Relaxed structures: ZrSiO4

Biaxial strain was applied to ZrSiO4 in the (0001) plane. Positive strain is tensile. Indices refer to the conventional cell of the ordered crystal (P63mc). The atoms and the rest of the lattice relaxed, so that the only stress is the imposed one.

ZrSiO4 (P63mc), +1% biaxial strain in the (0001) plane, relaxed in PBEsol (ABINIT):
{"group": "P6_3mc", "cell": {"a": 5.888, "c": 9.371}, "sites": [["O", "2b", "1/3", "2/3", 0.2655], ["O", "6c", 0.031, 0.5155, 0.4955], ["Si", "2b", "1/3", "2/3", 0.4392], ["Zr", "2b", "1/3", "2/3", 0.059]]}

ZrSiO4 (P63mc), +2% biaxial strain in the (0001) plane, relaxed in PBEsol (ABINIT):
{"group": "P6_3mc", "cell": {"a": 5.946, "c": 9.25}, "sites": [["O", "2b", "1/3", "2/3", 0.2645], ["O", "6c", 0.032, 0.516, 0.4962], ["Si", "2b", "1/3", "2/3", 0.4407], ["Zr", "2b", "1/3", "2/3", 0.0561]]}

ZrSiO4 (P63mc), +3% biaxial strain in the (0001) plane, relaxed in PBEsol (ABINIT) (doubtful):
{"group": "P6_3mc", "cell": {"a": 6.004, "c": 9.131}, "sites": [["O", "2b", "1/3", "2/3", 0.2635], ["O", "6c", 0.033, 0.5165, 0.497], ["Si", "2b", "1/3", "2/3", 0.4424], ["Zr", "2b", "1/3", "2/3", 0.0531]]}

ZrSiO4 (P63mc), +3% biaxial strain in the (0001) plane, relaxed in PBE (VASP):
{"group": "P6_3mc", "cell": {"a": 6.045, "c": 9.204}, "sites": [["O", "2b", "1/3", "2/3", 0.2637], ["O", "6c", 0.0331, 0.5166, 0.4969], ["Si", "2b", "1/3", "2/3", 0.4423], ["Zr", "2b", "1/3", "2/3", 0.0534]]}

ZrSiO4 (P63mc), +3% biaxial strain in the (0001) plane, other dimensions held, relaxed in PBEsol (ABINIT):
{"group": "P6_3mc", "cell": {"a": 6.004, "c": 9.493}, "sites": [["O", "2b", "1/3", "2/3", 0.2654], ["O", "6c", 0.0314, 0.5157, 0.4954], ["Si", "2b", "1/3", "2/3", 0.4396], ["Zr", "2b", "1/3", "2/3", 0.0587]]}
